Relaxed structures: ZnS

A uniaxial stress strained ZnS along [0001]. Positive strain is tensile. The atoms and the rest of the lattice relaxed, so that the only stress is the imposed one.

ZnS (P63mc), +0.75% uniaxial strain along [0001], relaxed in PBEsol (VASP):
{"group": "P6_3mc", "cell": {"a": 3.777, "c": 6.258}, "sites": [["S", "2b", "1/3", "2/3", 0.3737], ["Zn", "2b", "1/3", "2/3", 0.0013]]}

ZnS (P63mc), +0.75% uniaxial strain along [0001], relaxed in rev-vdW-DF2 (CP2K):
{"group": "P6_3mc", "cell": {"a": 3.828, "c": 6.341}, "sites": [["S", "2b", "1/3", "2/3", 0.3736], ["Zn", "2b", "1/3", "2/3", 0.0014]]}

ZnS (P63mc), +1.5% uniaxial strain along [0001], relaxed in PBEsol (VASP):
{"group": "P6_3mc", "cell": {"a": 3.77, "c": 6.304}, "sites": [["S", "2b", "1/3", "2/3", 0.3729], ["Zn", "2b", "1/3", "2/3", 0.0021]]}

ZnS (P63mc), +1.5% uniaxial strain along [0001], relaxed in rev-vdW-DF2 (CP2K):
{"group": "P6_3mc", "cell": {"a": 3.821, "c": 6.388}, "sites": [["S", "2b", "1/3", "2/3", 0.3727], ["Zn", "2b", "1/3", "2/3", 0.0023]]}

ZnS (P63mc), +2.25% uniaxial strain along [0001], relaxed in PBEsol (VASP):
{"group": "P6_3mc", "cell": {"a": 3.763, "c": 6.351}, "sites": [["S", "2b", "1/3", "2/3", 0.3722], ["Zn", "2b", "1/3", "2/3", 0.0028]]}

ZnS (P63mc), +2.25% uniaxial strain along [0001], relaxed in LDA (GPAW):
{"group": "P6_3mc", "cell": {"a": 3.709, "c": 6.268}, "sites": [["S", "2b", "1/3", "2/3", 0.372], ["Zn", "2b", "1/3", "2/3", 0.003]]}

ZnS (P63mc), +2.25% uniaxial strain along [0001], relaxed in r2SCAN (GPAW):
{"group": "P6_3mc", "cell": {"a": 3.776, "c": 6.37}, "sites": [["S", "2b", "1/3", "2/3", 0.3724], ["Zn", "2b", "1/3", "2/3", 0.0026]]}

ZnS (P63mc), +2.25% uniaxial strain along [0001], relaxed in rev-vdW-DF2 (CP2K):
{"group": "P6_3mc", "cell": {"a": 3.814, "c": 6.435}, "sites": [["S", "2b", "1/3", "2/3", 0.3719], ["Zn", "2b", "1/3", "2/3", 0.0031]]}

ZnS (P63mc), +2.25% uniaxial strain along [0001], other dimensions held, relaxed in PBEsol (VASP):
{"group": "P6_3mc", "cell": {"a": 3.784, "c": 6.351}, "sites": [["S", "2b", "1/3", "2/3", 0.3728], ["Zn", "2b", "1/3", "2/3", 0.0022]]}

ZnS (P63mc), +2.25% uniaxial strain along [0001], other dimensions held, relaxed in rev-vdW-DF2 (CP2K):
{"group": "P6_3mc", "cell": {"a": 3.838, "c": 6.435}, "sites": [["S", "2b", "1/3", "2/3", 0.3726], ["Zn", "2b", "1/3", "2/3", 0.0024]]}
